Relaxed structures: Fe4Pt3Pd2

Films of Fe4Pt3Pd2 were cut with (001) or (100) faces. Each has the bulk's composition, and bare surfaces. Indices refer to the conventional cell of the ordered crystal (C2/m). The in-plane lattice was held at the bulk's, and all atoms relaxed.

Fe4Pt3Pd2 (C2/m), spin-polarized, relaxed in r2SCAN:
{"group": "C2/m", "cell": {"a": 8.437, "b": 3.888, "c": 7.992, "beta": 105.36}, "sites": [["Fe", "4i", 0.0076, 0, 0.3398], ["Fe", "4i", 0.1691, 0.5, 0.8947], ["Pd", "4i", 0.1641, 0.5, 0.2185], ["Pt", "2a", 0, 0, 0], ["Pt", "4i", 0.1644, 0.5, 0.5695]]}

Fe4Pt3Pd2 (C2/m), spin-polarized, relaxed in r2SCAN+rVV10:
{"group": "C2/m", "cell": {"a": 8.412, "b": 3.865, "c": 7.978, "beta": 105.54}, "sites": [["Fe", "4i", 0.0069, 0, 0.3385], ["Fe", "4i", 0.169, 0.5, 0.8944], ["Pd", "4i", 0.1646, 0.5, 0.2184], ["Pt", "2a", 0, 0, 0], ["Pt", "4i", 0.1643, 0.5, 0.5684]]}

The (001) surface of Fe4Pt3Pd2 (C2/m), 7.7 Å film, spin-polarized, relaxed in r2SCAN:
9
Lattice="3.894 0 0 -1.947 4.2144 0 0 0 19.6648" pbc="T T F"
Pt 1.947 0.279 6.689
Fe 0 1.776 7.166
Pd 1.947 3.183 8.045
Fe 1.947 0.675 9.104
Pt 0 2.294 9.832
Fe 1.947 3.913 10.561
Pd 1.947 1.405 11.62
Fe 0 2.813 12.499
Pt 0 0.095 12.976

The (001) surface of Fe4Pt3Pd2 (C2/m), 7.7 Å film, spin-polarized, relaxed in PBEsol:
9
Lattice="3.8074 0 0 -1.9037 4.1906 0 0 0 19.6648" pbc="T T F"
Pt 1.904 0.116 6.628
Fe 0 1.571 7.29
Pd 1.904 3.129 8.092
Fe 1.904 0.61 9.065
Pt 0 2.281 9.832
Fe 1.904 3.953 10.6
Pd 1.904 1.434 11.573
Fe 0 2.991 12.375
Pt 0 0.257 13.036

The (001) surface of Fe4Pt3Pd2 (C2/m), 7.7 Å film, spin-polarized, relaxed in r2SCAN+rVV10:
9
Lattice="3.874 0 0 -1.937 4.1998 0 0 0 19.6648" pbc="T T F"
Pt 1.937 0.269 6.685
Fe 0 1.766 7.17
Pd 1.937 3.176 8.055
Fe 1.937 0.671 9.098
Pt 0 2.286 9.832
Fe 1.937 3.902 10.566
Pd 1.937 1.397 11.609
Fe 0 2.806 12.495
Pt 0 0.104 12.98

The (100) surface of Fe4Pt3Pd2 (C2/m), 8.0 Å film, spin-polarized, relaxed in r2SCAN:
18
Lattice="7.9856 0 0 0 3.894 0 0 0 19.7242" pbc="T T F"
Pt 5.579 0 6.541
Fe 0.107 0 6.591
Pd 2.808 0 6.574
Fe 3.957 1.947 7.745
Pt 1.241 1.947 7.758
Fe 6.478 1.947 7.922
Fe 2.468 0 9.196
Pt 5.038 0 9.184
Pd 7.884 0 9.168
Fe 1.126 1.947 10.528
Pt 6.542 1.947 10.54
Pd 3.695 1.947 10.557
Fe 5.101 0 11.802
Pt 2.352 0 11.967
Fe 7.622 0 11.979
Fe 3.487 1.947 13.134
Pd 0.786 1.947 13.15
Pt 6 1.947 13.184

The (100) surface of Fe4Pt3Pd2 (C2/m), 8.0 Å film, spin-polarized, relaxed in PBEsol:
18
Lattice="7.9847 0 0 0 3.8074 0 0 0 19.7242" pbc="T T F"
Pd 2.62 0 6.558
Pt 5.331 0 6.561
Fe 7.85 0 6.711
Pt 1.188 1.904 7.808
Fe 3.885 1.904 7.758
Fe 6.496 1.904 7.91
Fe 2.463 0 9.175
Pt 5.064 0 9.164
Pd 7.875 0 9.237
Fe 1.13 1.904 10.549
Pd 3.703 1.904 10.487
Pt 6.514 1.904 10.56
Fe 5.082 0 11.814
Pt 2.405 0 11.916
Fe 7.693 0 11.966
Fe 3.727 1.904 13.013
Pd 0.974 1.904 13.167
Pt 6.247 1.904 13.164

The (100) surface of Fe4Pt3Pd2 (C2/m), 8.0 Å film, spin-polarized, relaxed in r2SCAN+rVV10:
18
Lattice="7.9643 0 0 0 3.874 0 0 0 19.7242" pbc="T T F"
Pt 5.546 0 6.547
Fe 0.093 0 6.592
Pd 2.787 0 6.576
Pt 1.234 1.937 7.767
Fe 3.937 1.937 7.754
Fe 6.461 1.937 7.926
Fe 2.46 0 9.199
Pt 5.027 0 9.184
Pd 7.859 0 9.171
Fe 1.124 1.937 10.525
Pt 6.521 1.937 10.54
Pd 3.689 1.937 10.553
Fe 5.087 0 11.798
Pt 2.35 0 11.958
Fe 7.612 0 11.97
Pd 0.797 1.937 13.148
Fe 3.491 1.937 13.132
Pt 6.002 1.937 13.177
